Computed properties of GeAl2HfO6 (P4/mmm)

GeAl2HfO6 was built from PbAl2HfO6 (P4/mmm; itself made from LaAlO3 by substitution) by replacing Pb by Ge.

Structure relaxed by PBE in the program VASP. Also run on that structure: the hybrid HSE06@PBE (GPAW) and LAK (VASP). Relaxed separately: the machine-learned potential MACE-MPA-0.

Computing times, on virtual CPUs of a shared server
Method | k-points | One run
PBE (VASP) | 6×6×3 | not given
LAK (VASP) | 6×6×3 | not given
HSE06@PBE (GPAW) | 4×4×2 | 2.2 min on 2 CPUs
MACE-MPA-0 | n/a | under 1 s on 1 CPU
One run is the wall time to compute the 10-atom cell from scratch, at fixed geometry with those k-points, plus any analysis of its bands, orbitals and charges, which differs between methods.

A machine-learned potential finds that this structure, once disturbed, distorts and gains at least 260 meV per atom. In PBE, the valence edge lies off the points of symmetry and was only roughly located, which at times puts the hole mass 10% or more off.

The crystal is tetragonal (P4/mmm). Its primitive cell in POSCAR format:
GeAl2HfO6
1.0
3.6563 0 0
0 3.6563 0
0 0 7.4317
O Al Hf Ge
6 2 1 1
Direct
0.5 0 0.7175
0 0.5 0.7175
0 0 0
0.5 0 0.2825
0 0.5 0.2825
0 0 0.5
0 0 0.7482
0 0 0.2518
0.5 0.5 0.5
0.5 0.5 0

Al has 6 O at 1.84 to 1.87 Å.

Band gap (eV): PBE gives 2.04, HSE06@PBE gives 3.54, LAK gives 2.54
Formation energy (eV/atom): PBE gives −2.378, MACE-MPA-0 gives −2.499
Volume per atom (Å³): PBE gives 9.94, MACE-MPA-0 gives 9.98
Bulk modulus (GPa): PBE gives 201, MACE-MPA-0 gives 210
Harmonic-mean electron mass (m_e): PBE gives 0.429
Harmonic-mean hole mass (m_e): PBE gives 2.22, LAK gives 2.16
Mean electronic permittivity: PBE gives 6.95
Shear modulus (GPa): PBE gives 118, MACE-MPA-0 gives 104
Debye temperature from elasticity (K): PBE gives 645, MACE-MPA-0 gives 609

In PBE the gap is indirect; the valence edge is mainly O p; the conduction edge is mainly Hf d and Ge p.

At 0 K, PBE finds it unstable, with imaginary vibration at the zone centre (down to 236i cm⁻¹).